Relaxed structures: NaLiBe2As2

One point defect at a time was put into NaLiBe2As2: As-on-Be antisite; Na vacancy; Be interstitial. The perfect cell has 54 atoms. Its lattice was held, and the atoms relaxed.

NaLiBe2As2 (P-3m1), relaxed in r2SCAN:
{"group": "P-3m1", "cell": {"a": 3.787, "c": 8.245}, "sites": [["As", "2d", "1/3", "2/3", 0.2703], ["Be", "2d", "1/3", "2/3", 0.7221], ["Li", "1b", 0, 0, 0.5], ["Na", "1a", 0, 0, 0]]}

NaLiBe2As2 (P-3m1), relaxed in r2SCAN+D3(BJ):
{"group": "P-3m1", "cell": {"a": 3.768, "c": 8.048}, "sites": [["As", "2d", "1/3", "2/3", 0.7292], ["Be", "2d", "1/3", "2/3", 0.2802], ["Li", "1b", 0, 0, 0.5], ["Na", "1a", 0, 0, 0]]}

A neutral As-on-Be antisite in NaLiBe2As2 (P-3m1), 54-atom cell, relaxed in r2SCAN:
{"group": "R3m", "cell": {"a": 11.361, "c": 24.735}, "sites": [["As", "3a", 0, 0, 0.1407], ["As", "3a", 0, 0, 0.4638], ["As", "3a", 0, 0, 0.7977], ["As", "3a", 0, 0, 0.9962], ["As", "9b", 0.2125, 0.425, 0.6343], ["As", "9b", 0.2209, 0.1105, 0.645], ["As", "9b", 0.2222, 0.4443, 0.9806], ["As", "18c", 0, 0.3328, 0.1304], ["Be", "3a", 0, 0, 0.3163], ["Be", "3a", 0, 0, 0.6474], ["Be", "9b", 0.221, 0.1105, 0.1323], ["Be", "9b", 0.2218, 0.1109, 0.4618], ["Be", "9b", 0.2219, 0.1109, 0.7944], ["Be", "18c", 0.0015, 0.337, 0.9806], ["Li", "9b", 0.0997, 0.5499, 0.7276], ["Li", "9b", 0.1073, 0.5536, 0.3877], ["Li", "9b", 0.1102, 0.5551, 0.0553], ["Na", "9b", 0.1075, 0.2149, 0.5509], ["Na", "9b", 0.1089, 0.5545, 0.8897], ["Na", "9b", 0.1105, 0.221, 0.887]]}

A neutral As-on-Be antisite in NaLiBe2As2 (P-3m1), 54-atom cell, relaxed in PBEsol:
{"group": "R3m", "cell": {"a": 11.342, "c": 24.219}, "sites": [["As", "3a", 0, 0, 0.0036], ["As", "3a", 0, 0, 0.1389], ["As", "3a", 0, 0, 0.4624], ["As", "3a", 0, 0, 0.7953], ["As", "9b", 0.2148, 0.4297, 0.6346], ["As", "9b", 0.2212, 0.1106, 0.6472], ["As", "9b", 0.2222, 0.4443, 0.9812], ["As", "18c", 0.0002, 0.333, 0.129], ["Be", "3a", 0, 0, 0.3186], ["Be", "3a", 0, 0, 0.6515], ["Be", "9b", 0.2209, 0.1105, 0.1303], ["Be", "9b", 0.2213, 0.1106, 0.4598], ["Be", "9b", 0.222, 0.111, 0.7909], ["Be", "18c", 0.0012, 0.3359, 0.9834], ["Li", "9b", 0.0926, 0.5463, 0.7269], ["Li", "9b", 0.1046, 0.5523, 0.3877], ["Li", "9b", 0.1111, 0.5555, 0.0549], ["Na", "9b", 0.107, 0.2139, 0.5513], ["Na", "9b", 0.1078, 0.5539, 0.8899], ["Na", "9b", 0.1103, 0.5551, 0.5527]]}

A neutral As-on-Be antisite in NaLiBe2As2 (P-3m1), 54-atom cell, relaxed in r2SCAN+D3(BJ):
{"group": "R3m", "cell": {"a": 11.304, "c": 24.145}, "sites": [["As", "3a", 0, 0, 0.1408], ["As", "3a", 0, 0, 0.4631], ["As", "3a", 0, 0, 0.7977], ["As", "3a", 0, 0, 0.9957], ["As", "9b", 0.2123, 0.4246, 0.6341], ["As", "9b", 0.2208, 0.1104, 0.6455], ["As", "9b", 0.2221, 0.4442, 0.9804], ["As", "18c", 0, 0.3328, 0.1302], ["Be", "3a", 0, 0, 0.3167], ["Be", "3a", 0, 0, 0.6488], ["Be", "9b", 0.221, 0.1105, 0.1321], ["Be", "9b", 0.2219, 0.111, 0.7937], ["Be", "9b", 0.2219, 0.111, 0.4607], ["Be", "18c", 0.0014, 0.3369, 0.9816], ["Li", "9b", 0.102, 0.551, 0.7272], ["Li", "9b", 0.1069, 0.5534, 0.3881], ["Li", "9b", 0.1104, 0.5552, 0.0551], ["Na", "9b", 0.1068, 0.2136, 0.5509], ["Na", "9b", 0.1079, 0.554, 0.8898], ["Na", "9b", 0.1107, 0.2215, 0.8869]]}

A neutral Na vacancy in NaLiBe2As2 (P-3m1), 54-atom cell, relaxed in r2SCAN:
{"group": "R-3m", "cell": {"a": 11.361, "c": 24.735}, "sites": [["As", "18h", 0.1103, 0.5552, 0.4226], ["As", "18h", 0.1105, 0.5553, 0.7588], ["As", "18h", 0.111, 0.2219, 0.423], ["Be", "18h", 0.1101, 0.2202, 0.9082], ["Be", "18h", 0.1106, 0.5553, 0.2396], ["Be", "18h", 0.111, 0.5555, 0.9073], ["Li", "3b", 0, 0, 0.5], ["Li", "6c", 0, 0, 0.1658], ["Li", "18g", 0, 0.3337, 0.5], ["Na", "6c", 0, 0, 0.3337], ["Na", "18f", 0, 0.3271, 0]]}

A neutral Na vacancy in NaLiBe2As2 (P-3m1), 54-atom cell, relaxed in PBEsol:
{"group": "R-3m", "cell": {"a": 11.342, "c": 24.219}, "sites": [["As", "18h", 0.1104, 0.5552, 0.4243], ["As", "18h", 0.1108, 0.5554, 0.76], ["As", "18h", 0.1109, 0.2219, 0.4246], ["Be", "18h", 0.1103, 0.2206, 0.9056], ["Be", "18h", 0.1106, 0.5553, 0.2365], ["Be", "18h", 0.111, 0.5555, 0.9035], ["Li", "3b", 0, 0, 0.5], ["Li", "6c", 0, 0, 0.1658], ["Li", "18g", 0, 0.3342, 0.5], ["Na", "6c", 0, 0, 0.3335], ["Na", "18f", 0, 0.3278, 0]]}

A neutral Na vacancy in NaLiBe2As2 (P-3m1), 54-atom cell, relaxed in r2SCAN+D3(BJ):
{"group": "R-3m", "cell": {"a": 11.304, "c": 24.145}, "sites": [["As", "18h", 0.1104, 0.5552, 0.4228], ["As", "18h", 0.1107, 0.5554, 0.7583], ["As", "18h", 0.111, 0.222, 0.4233], ["Be", "18h", 0.1101, 0.2202, 0.9083], ["Be", "18h", 0.1105, 0.5552, 0.2387], ["Be", "18h", 0.1111, 0.5555, 0.9062], ["Li", "3b", 0, 0, 0.5], ["Li", "6c", 0, 0, 0.1653], ["Li", "18g", 0, 0.3347, 0.5], ["Na", "6c", 0, 0, 0.3336], ["Na", "18f", 0, 0.3285, 0]]}

A neutral Be interstitial in NaLiBe2As2 (P-3m1), 54-atom cell, spin-polarized, relaxed in r2SCAN:
{"group": "R3m", "cell": {"a": 11.361, "c": 24.735}, "sites": [["As", "3a", 0, 0, 0.1255], ["As", "3a", 0, 0, 0.4654], ["As", "3a", 0, 0, 0.7928], ["As", "9b", 0.2152, 0.1076, 0.9828], ["As", "9b", 0.2217, 0.1108, 0.3086], ["As", "9b", 0.2221, 0.4443, 0.3104], ["As", "18c", 0, 0.3324, 0.4631], ["Be", "3a", 0, 0, 0.0349], ["Be", "3a", 0, 0, 0.3114], ["Be", "3a", 0, 0, 0.6474], ["Be", "3a", 0, 0, 0.9523], ["Be", "9b", 0.2198, 0.1099, 0.4636], ["Be", "9b", 0.221, 0.4419, 0.7898], ["Be", "9b", 0.2221, 0.4442, 0.4593], ["Be", "18c", 0.0002, 0.333, 0.98], ["Li", "9b", 0.0709, 0.5354, 0.7219], ["Li", "9b", 0.1089, 0.2179, 0.7197], ["Li", "9b", 0.1105, 0.2209, 0.3866], ["Na", "9b", 0.1056, 0.5528, 0.5507], ["Na", "9b", 0.1061, 0.5531, 0.8863], ["Na", "9b", 0.1111, 0.2221, 0.5545]]}

A neutral Be interstitial in NaLiBe2As2 (P-3m1), 54-atom cell, spin-polarized, relaxed in PBEsol:
{"group": "R3m", "cell": {"a": 11.342, "c": 24.219}, "sites": [["As", "3a", 0, 0, 0.1281], ["As", "3a", 0, 0, 0.4652], ["As", "3a", 0, 0, 0.7937], ["As", "9b", 0.2138, 0.1069, 0.9832], ["As", "9b", 0.2214, 0.1107, 0.3093], ["As", "9b", 0.2222, 0.4444, 0.3131], ["As", "18c", 0.0009, 0.3341, 0.1281], ["Be", "3a", 0, 0, 0.0367], ["Be", "3a", 0, 0, 0.313], ["Be", "3a", 0, 0, 0.652], ["Be", "3a", 0, 0, 0.9522], ["Be", "9b", 0.2199, 0.1099, 0.4619], ["Be", "9b", 0.2212, 0.4424, 0.7852], ["Be", "9b", 0.2219, 0.4438, 0.456], ["Be", "18c", 0.0001, 0.3337, 0.6491], ["Li", "9b", 0.0735, 0.5367, 0.7217], ["Li", "9b", 0.1084, 0.2168, 0.7202], ["Li", "9b", 0.1091, 0.2182, 0.387], ["Na", "9b", 0.1029, 0.5514, 0.5499], ["Na", "9b", 0.1051, 0.5525, 0.8863], ["Na", "9b", 0.1103, 0.2205, 0.555]]}

A neutral Be interstitial in NaLiBe2As2 (P-3m1), 54-atom cell, spin-polarized, relaxed in r2SCAN+D3(BJ):
{"group": "R3m", "cell": {"a": 11.304, "c": 24.145}, "sites": [["As", "3a", 0, 0, 0.1283], ["As", "3a", 0, 0, 0.465], ["As", "3a", 0, 0, 0.7928], ["As", "9b", 0.2149, 0.1075, 0.9833], ["As", "9b", 0.2216, 0.1108, 0.3083], ["As", "9b", 0.2221, 0.4441, 0.3104], ["As", "18c", 0, 0.3324, 0.463], ["Be", "3a", 0, 0, 0.0362], ["Be", "3a", 0, 0, 0.3113], ["Be", "3a", 0, 0, 0.6482], ["Be", "3a", 0, 0, 0.9519], ["Be", "9b", 0.2199, 0.1099, 0.4632], ["Be", "9b", 0.2211, 0.4422, 0.7889], ["Be", "9b", 0.222, 0.4439, 0.4583], ["Be", "18c", 0, 0.3338, 0.6473], ["Li", "9b", 0.0728, 0.5364, 0.722], ["Li", "9b", 0.109, 0.218, 0.3865], ["Li", "9b", 0.1091, 0.2182, 0.7197], ["Na", "9b", 0.1046, 0.5523, 0.5505], ["Na", "9b", 0.1072, 0.5536, 0.8862], ["Na", "9b", 0.1109, 0.5554, 0.2212]]}
